Relaxed structures: LiBaBiICl5

In LiBaBiICl5, every Bi atom was replaced by Y or Sb. Each began in the structure of LiBaBiICl5, and the atoms and the lattice relaxed within its symmetry.

LiBaBiICl5 (P1), relaxed in r2SCAN (VASP):
9
Lattice="7.0732 0.0747 -0.3242 -3.4719 5.7414 0.4504 -0.3162 0.3209 6.9887" pbc="T T T"
Li 6.873 0.098 -0.065
Bi 3.576 2.003 -0.057
Cl 1.221 1.782 1.328
Cl 4.917 0.142 1.487
Cl 4.568 3.971 1.611
Ba 0.124 3.553 3.574
I 1.9 0.542 4.88
Cl 5.509 2.251 5.446
Cl 2.228 4.454 5.663

LiBaYICl5 (P1), relaxed in PBEsol (VASP):
9
Lattice="6.8828 0.1489 -0.2917 -3.3141 5.6127 0.4628 -0.2774 0.3515 6.8866" pbc="T T T"
Li 6.757 0.189 -0.157
Y 3.511 2.045 0.028
Cl 1.264 1.751 1.339
Cl 4.735 0.206 1.43
Cl 4.46 3.884 1.628
Ba 0.19 3.519 3.575
I 1.886 0.604 4.875
Cl 5.351 2.341 5.405
Cl 2.231 4.423 5.619

LiBaSbICl5 (P1), relaxed in PBEsol (VASP):
9
Lattice="6.9306 0.119 -0.3116 -3.363 5.6254 0.4676 -0.3007 0.347 6.8799" pbc="T T T"
Li 6.776 0.156 -0.106
Sb 3.514 2.002 -0.035
Cl 1.242 1.757 1.341
Cl 4.812 0.177 1.452
Cl 4.483 3.893 1.601
Ba 0.151 3.524 3.532
I 1.854 0.589 4.86
Cl 5.385 2.303 5.38
Cl 2.224 4.405 5.588

LiBaYICl5 (P1), held on the lattice of LiBaBiICl5, relaxed in r2SCAN (VASP):
9
Lattice="7.073 0.0733 -0.3231 -3.4728 5.743 0.4496 -0.3154 0.3209 6.9839" pbc="T T T"
Li 6.904 0.13 -0.157
Y 3.593 2.035 -0.008
Cl 1.309 1.778 1.318
Cl 4.829 0.169 1.415
Cl 4.535 3.902 1.604
Ba 0.127 3.54 3.603
I 1.923 0.553 4.912
Cl 5.452 2.28 5.486
Cl 2.244 4.406 5.68

LiBaYICl5 (P1), held on the lattice of LiBaBiICl5, relaxed in PBEsol (VASP):
9
Lattice="6.9956 0.1034 -0.3159 -3.4089 5.6819 0.4583 -0.3074 0.3358 6.9016" pbc="T T T"
Li 6.853 0.152 -0.168
Y 3.561 2.035 0.007
Cl 1.3 1.78 1.329
Cl 4.775 0.169 1.4
Cl 4.521 3.888 1.591
Ba 0.147 3.53 3.581
I 1.884 0.586 4.873
Cl 5.396 2.301 5.41
Cl 2.236 4.401 5.611
